Rb3AgO2 (Ibam)

This crystal was built from Na3AgO2 (Ibam) by replacing Na by Rb.

Method
The geometry is from r2SCAN (500 eV cutoff) under symmetry constraints. Single-point runs followed with the hybrid HSE06 and the hybrid HISS+SOC. Values from PBEsol follow a separate relaxation.

Computing times, on virtual CPUs of a shared AMD EPYC server
Method | k-points | One run
r2SCAN | 6×6×6 | 1.9 min on 1 CPU
PBEsol | 6×6×6 | 54 s on 1 CPU
r2SCAN+D3(BJ) | 6×6×6 | 69 s on 1 CPU
HSE06 | 3×3×3 | 47 s on 2 CPUs
HISS+SOC | 3×3×3 | 4.1 min on 6 CPUs
One run is the wall time to compute the 12-atom cell from scratch, at fixed geometry with those k-points, plus any analysis of its bands, orbitals and charges, which differs between methods.

A machine-learned potential finds that this structure, once disturbed, distorts and gains at least 46 meV per atom. HISS is a doubly range-separated hybrid on PBE, with exact exchange only at middle range.

Structure
data_Rb3AgO2
_symmetry_space_group_name_H-M 'Ibam'
_symmetry_Int_Tables_number 72
_cell_length_a 6.37
_cell_length_b 12.431
_cell_length_c 7.246
_cell_angle_alpha 90
_cell_angle_beta 90
_cell_angle_gamma 90
loop_
_atom_site_label
_atom_site_fract_x
_atom_site_fract_y
_atom_site_fract_z
O1 0.2323 0.3819 0
Rb1 0 0 0.25
Rb2 0 0.2682 0.25
Ag1 0 0.5 0

Stability
At 0 K, r2SCAN finds a vibration that is very soft or unstable.

Properties
Band gap (eV): r2SCAN gives 1.89, HSE06 gives 2.83, PBEsol gives 1.52, HISS+SOC gives 3.48
Formation energy (eV/atom): r2SCAN gives −0.969, PBEsol gives −0.878
Volume per atom (Å³): r2SCAN gives 23.91, PBEsol gives 23.41
Harmonic-mean electron mass (m_e): r2SCAN gives 0.640, PBEsol gives 0.642
Long-wavelength refractive index: r2SCAN gives 1.86, PBEsol gives 1.94
Highest TO phonon at Γ (cm⁻¹): r2SCAN gives 423, PBEsol gives 432

In r2SCAN the gap is direct; the valence edge is mainly O p. The machine-learned potential MACE-MPA-0 disagrees on the volume per atom, giving 25.81 Å³.